Relaxed structures: MgCN2

In MgCN2, a fraction x of the Mg atoms was replaced by Zn. Every composition used one cell of 12 atoms with 3 of these sites, and the atoms and the lattice relaxed.

ZnCN2 (C2/m), relaxed in r2SCAN (VASP):
{"group": "C2/m", "cell": {"a": 5.61, "b": 3.24, "c": 5.031, "beta": 111.67}, "sites": [["C", "2d", 0, 0.5, 0.5], ["N", "4i", 0.0881, 0.5, 0.7627], ["Zn", "2a", 0, 0, 0]]}
